Relaxed structures: MnCoF4

The outermost plane of F on both faces of a (100) film of MnCoF4 was replaced by H, Cl or Br. The film has 18 atoms in its cell. They relaxed, at the in-plane lattice that an earlier step gave it.

A (100) film of MnCoF4, about 10 Å thick ({110} on the underlying tetragonal axes), spin-polarized, not the ground state, relaxed in PBEsol:
18
Lattice="6.7387 0 0 0 3.2428 0 0 0 22.428" pbc="T T F"
F 0 0 6.654
F 2.144 1.621 7.741
F 4.595 1.621 7.741
Mn 0 1.621 7.794
Co 3.369 0 7.89
F 0 0 9.201
F 3.369 0 9.868
Co 0 0 11.214
F 1.275 1.621 11.214
Mn 3.369 1.621 11.214
F 5.463 1.621 11.214
F 3.369 0 12.56
F 0 0 13.227
Co 3.369 0 14.538
Mn 0 1.621 14.633
F 2.144 1.621 14.687
F 4.595 1.621 14.687
F 0 0 15.774

A (100) film of MnCoF4, about 10 Å thick ({110} on the underlying tetragonal axes), with H for the outermost F, spin-polarized, relaxed in PBEsol:
18
Lattice="6.7387 0 0 0 3.2428 0 0 0 22.1274" pbc="T T F"
H 0 0 6.688
Mn 0 1.621 7.644
F 2.118 1.621 7.556
F 4.621 1.621 7.556
Co 3.369 0 7.73
F 0 0 9.039
F 3.369 0 9.712
Co 0 0 11.064
F 1.274 1.621 11.064
Mn 3.369 1.621 11.064
F 5.465 1.621 11.064
F 3.369 0 12.415
F 0 0 13.088
Co 3.369 0 14.398
Mn 0 1.621 14.483
F 2.118 1.621 14.571
F 4.621 1.621 14.571
H 0 0 15.44

A (100) film of MnCoF4, about 10 Å thick ({110} on the underlying tetragonal axes), with Cl for the outermost F, spin-polarized, relaxed in PBEsol:
18
Lattice="6.7387 0 0 0 3.2428 0 0 0 22.1274" pbc="T T F"
Cl 0 0 5.923
Mn 0 1.621 7.63
F 2.146 1.621 7.677
F 4.593 1.621 7.677
Co 3.369 0 7.768
F 0 0 9.011
F 3.369 0 9.74
Co 0 0 11.064
F 1.265 1.621 11.064
Mn 3.369 1.621 11.064
F 5.473 1.621 11.064
F 3.369 0 12.387
F 0 0 13.117
Co 3.369 0 14.36
F 2.146 1.621 14.45
F 4.593 1.621 14.45
Mn 0 1.621 14.498
Cl 0 0 16.205

A (100) film of MnCoF4, about 10 Å thick ({110} on the underlying tetragonal axes), with Br for the outermost F, spin-polarized, relaxed in PBEsol:
18
Lattice="6.7387 0 0 0 3.2428 0 0 0 22.1274" pbc="T T F"
Br 0 0 5.729
Mn 0 1.621 7.638
F 2.139 1.621 7.682
F 4.599 1.621 7.682
Co 3.369 0 7.768
F 0 0 8.994
F 3.369 0 9.741
Co 0 0 11.064
F 1.262 1.621 11.064
Mn 3.369 1.621 11.064
F 5.476 1.621 11.064
F 3.369 0 12.386
F 0 0 13.133
Co 3.369 0 14.359
F 2.139 1.621 14.445
F 4.599 1.621 14.445
Mn 0 1.621 14.489
Br 0 0 16.398
